Ag4Al (I4/m)

The starting structure is a calculated one from the Alexandria database (agm002134376).

We optimised the atoms and lattice with plane-wave r2SCAN in our DFT code, keeping the symmetry. For comparison we relaxed it with PBEsol (our DFT code) and the machine-learned potential SevenNet-l3i5.

Computing times, on virtual CPUs of a shared AMD EPYC server
Method | k-points | One run
r2SCAN (our DFT code) | 11×11×11 | 52 s on 1 CPU
r2SCAN (VASP) | 11×11×11 | not given
PBEsol (our DFT code) | 11×11×11 | 34 s on 1 CPU
r2SCAN (our DFT code, second run) | 11×11×11 | 85 s on 1 CPU
r2SCAN-L (VASP) | 11×11×11 | not given
HSE06 (our DFT code) | 10×10×10 | 58 s on 12 CPUs
HISS (our DFT code) | 10×10×10 | 31 s on 12 CPUs
SevenNet-l3i5 | n/a | under 1 s on 1 CPU
One run is the wall time to compute the 5-atom cell from scratch, at fixed geometry with those k-points, plus any analysis of its bands, orbitals and charges, which differs between methods.

The density of states is a broadened average over interpolated bands, and can be 20% or more from the value at the Fermi level itself.

Formation energy (eV/atom): r2SCAN gives −0.027, PBEsol gives −0.080, SevenNet-l3i5 gives −0.062
Volume per atom (Å³): r2SCAN gives 16.79, PBEsol gives 16.31, SevenNet-l3i5 gives 17.43
Bulk modulus (GPa): PBEsol gives 118, SevenNet-l3i5 gives 91
Density of states at E_F (states/eV per atom): r2SCAN gives 0.27, PBEsol gives 0.28
Highest phonon at Γ (cm⁻¹): PBEsol gives 197, SevenNet-l3i5 gives 166

It has no band gap in r2SCAN. It has none in HSE06 or HISS either.

A sample of this composition has been made, with a cell that fits Fm-3m (quoted by Barat et al., 1975).

At 0 K, PBEsol finds no imaginary vibration at the zone centre.

The crystal is tetragonal (I4/m). Its primitive cell in POSCAR format:
Ag4Al
1.0
-3.2059 3.2059 2.0422
3.2059 -3.2059 2.0422
3.2059 3.2059 -2.0422
Al Ag
1 4
Direct
0 0 0
0.202 0.395 0.597
0.798 0.605 0.403
0.605 0.202 0.807
0.395 0.798 0.193